SnGeSSe (P21/m)

The starting structure is that of GeSe (Pnma), with 1/2 of the Se replaced by S and 1/2 of the Ge replaced by Sn in one ordered arrangement.

We optimised the atoms and lattice with plane-wave rev-vdW-DF2 in Quantum ESPRESSO, keeping the symmetry. We then ran the hybrid PBE0@PBE (GPAW) and LDA (GPAW) on the result.

Computing times, on virtual CPUs of a shared server
Method | k-points | One run
rev-vdW-DF2 (Quantum ESPRESSO) | 6×7×3 | not given
LDA (GPAW) | 6×7×3 | 4.6 min on 2 CPUs
PBE0@PBE (GPAW) | 4×4×2 | 5.2 min on 2 CPUs
One run is the wall time to compute the 8-atom cell from scratch, at fixed geometry with those k-points, plus any analysis of its bands, orbitals and charges, which differs between methods.

The PBE0@PBE k-mesh misses a band edge, which was reached by a step of 0.34 eV along the rev-vdW-DF2 bands. The formation energy's elemental references include the S8 molecule.

The crystal is monoclinic (P21/m). Its primitive cell in extended XYZ format, in Å:
8
Lattice="4.303 0 -0.0488 0 3.981 0 -0.1104 0 11.297" pbc="T T T"
S 1.923 2.986 9.548
S 2.269 0.995 1.7
Ge 2.612 0.995 4.132
Ge 1.58 2.986 7.116
Se 4.163 0.995 7.17
Se 0.03 2.986 4.079
Sn 0.48 2.986 1.363
Sn 3.713 0.995 9.886

Sn has 2 S at 2.70 and 1 Se at 2.75 Å; Ge has 1 S at 2.46 and 2 Se at 2.63 Å.

Property | Method and value
Band gap (eV) | rev-vdW-DF2 gives 0.68, PBE0@PBE gives 1.60, LDA gives 0.59
Formation energy (eV/atom) | rev-vdW-DF2 gives −0.430
Volume per atom (Å³) | rev-vdW-DF2 gives 24.19

In rev-vdW-DF2 the gap is indirect; the valence edge is mainly Se p and S p; the conduction edge is mainly Sn p and Ge p.